Relaxed structures: ZrTiO4

Films of ZrTiO4 with (010) faces were cut to different thicknesses. Each has the bulk's composition, and bare surfaces. Indices refer to the conventional cell of the ordered crystal (P21/m). The in-plane lattice was held at the bulk's, and all atoms relaxed.

ZrTiO4 (P21/m), relaxed in r2SCAN (VASP):
{"group": "P2_1/m", "cell": {"a": 6.208, "b": 3.861, "c": 9.402, "beta": 91.91}, "sites": [["O", "2e", 0.0582, 0.25, 0.4228], ["O", "2e", 0.2493, 0.25, 0.7609], ["O", "2e", 0.2653, 0.75, 0.2265], ["O", "2e", 0.4851, 0.75, 0.9189], ["Ti", "2e", 0.4947, 0.25, 0.8739], ["Zr", "2e", 0.0165, 0.75, 0.3526]]}

The (010) surface of ZrTiO4 (P21/m), 3.8 Å film, relaxed in r2SCAN (VASP):
12
Lattice="9.4032 -0.0166 0 -0.1966 6.2044 0 0 0 14.9243" pbc="T T F"
O 5.118 0.108 6.244
O 8.877 2.937 6.305
O 2.04 4.649 6.546
O 2.235 1.688 6.835
Zr 3.288 0.041 6.992
Ti 1.168 3.134 6.997
Ti 8.039 3.054 7.928
Zr 5.919 6.147 7.932
O 6.972 4.5 8.089
O 7.167 1.539 8.378
O 0.33 3.25 8.619
O 4.088 6.08 8.68

The (010) surface of ZrTiO4 (P21/m), 5.8 Å film, relaxed in r2SCAN (VASP):
18
Lattice="9.4032 -0.0166 0 -0.1966 6.2044 0 0 0 16.8485" pbc="T T F"
O 1.944 1.417 5.876
O 2.298 4.331 5.858
Zr 2.732 6.083 6.623
Ti 1.537 2.948 6.74
O 4.86 0.126 6.888
O 9.157 3.226 6.962
Zr 6.075 0.236 8.424
O 6.935 1.995 8.424
O 2.274 2.773 8.424
Ti 8.079 3.386 8.424
O 7.175 4.958 8.424
O 2.01 5.862 8.424
O 9.157 3.226 9.886
O 4.86 0.126 9.961
Ti 1.537 2.948 10.108
Zr 2.732 6.083 10.226
O 1.944 1.417 10.972
O 2.298 4.331 10.99

The (010) surface of ZrTiO4 (P21/m), 7.7 Å film, relaxed in r2SCAN (VASP):
24
Lattice="9.4032 -0.0166 0 -0.1966 6.2044 0 0 0 18.7728" pbc="T T F"
O 2.165 1.668 6.266
O 2.028 4.629 6.286
O 4.974 6.182 6.344
O 8.803 3.078 6.478
Zr 3.24 0.06 6.643
Ti 1.175 3.106 6.776
O 7.096 1.596 8.204
Ti 8.099 3.104 8.221
O 7.023 4.567 8.181
Zr 5.831 6.155 8.159
O 3.794 0.071 8.538
O 0.779 3.094 8.563
O 8.427 3.094 10.21
O 5.412 6.117 10.235
Zr 3.376 0.033 10.614
O 2.183 1.62 10.591
Ti 1.108 3.084 10.552
O 2.111 4.592 10.569
Ti 8.031 3.082 11.997
Zr 5.967 6.128 12.129
O 0.404 3.11 12.295
O 4.233 0.006 12.429
O 7.178 1.559 12.487
O 7.041 4.52 12.507
